Crystal record: HfTiAg (P4/nmm)

This crystal was built from HfNbAg (P4/nmm) by replacing Nb by Ti.

How was it computed?
r2SCAN: meta-GGA DFT (our DFT code), gave the structure
HSE06: hybrid DFT (our DFT code), relaxed for itself
PBEsol: plane-wave DFT (our DFT code), relaxed for itself
MACE-MPA-0: machine-learned potential, relaxed for itself

Computing times, on virtual CPUs of a shared AMD EPYC server
Method | k-points | One run
r2SCAN (our DFT code) | 12×12×4 | 73 s on 1 CPU
PBEsol (our DFT code) | 12×12×4 | 41 s on 1 CPU
r2SCAN (our DFT code, second run) | 12×12×4 | 57 s on 1 CPU
mBEEF (VASP) | 12×12×4 | not given
HSE03 (our DFT code) | 10×10×3 | 61 s on 6 CPUs
HSE06 (our DFT code) | 10×10×3 | 58 s on 6 CPUs
MACE-MPA-0 | n/a | under 1 s on 1 CPU
PBEsol+DMFT (w2dynamics) | 12×12×4 | not given
One run is the wall time to compute the 6-atom cell from scratch, at fixed geometry with those k-points, plus any analysis of its bands, orbitals and charges, which differs between methods. DMFT's k-points and times are for primitive cells, which can have fewer atoms, and one run covers its bands and all the iterations of its loop.

HSE06 tends to make a metal's bands too wide and its moments too large, so a GGA is often nearer to measurement. The density of states is a broadened average over interpolated bands, and can be 20% or more from the value at the Fermi level itself.

Where are the atoms?
The crystal is tetragonal (P4/nmm). Its primitive cell in POSCAR format:
HfTiAg
1.0
3.4733 0 0
0 3.4733 0
0 0 9.2806
Ti Ag Hf
2 2 2
Direct
0.5 0 0.5641
0 0.5 0.4359
0.5 0 0.9192
0 0.5 0.0808
0.5 0 0.2496
0 0.5 0.7504

What does the calculation predict?
Property | r2SCAN | HSE06 | PBEsol | MACE-MPA-0
Formation energy (eV/atom) | −0.049 | −0.043 | −0.081 | −0.049
Volume per atom (Å³) | 18.66 | 18.83 | 18.15 | 18.84
Bulk modulus (GPa) | n/a | n/a | 126 | 109
Density of states at E_F (states/eV per atom) | 0.63 | 0.46 | 0.69 | n/a
Shear modulus (GPa) | n/a | n/a | 54 | 36
Debye temperature from elasticity (K) | n/a | n/a | 291 | 242
Highest phonon at Γ (cm⁻¹) | 281 | 291 | 281 | 194

It has no band gap in r2SCAN, and the states at the Fermi level are mainly Ti d and Hf d. It has none in HSE03 or HSE06 either. Dynamical mean-field theory (PBEsol+DMFT in w2dynamics; U = 3.7 eV and J = 0.57 eV on Ti d) describes the paramagnet at 600 K. Such results depend on U and J. The paramagnet is a Fermi liquid. It has a mass enhancement of 1.1 and no large unscreened d moment.

What is known of its stability?
At 0 K, r2SCAN finds no imaginary vibration at the zone centre, though MACE-MPA-0 finds it unstable, with imaginary vibration in a supercell of 24 atoms (down to 61i cm⁻¹).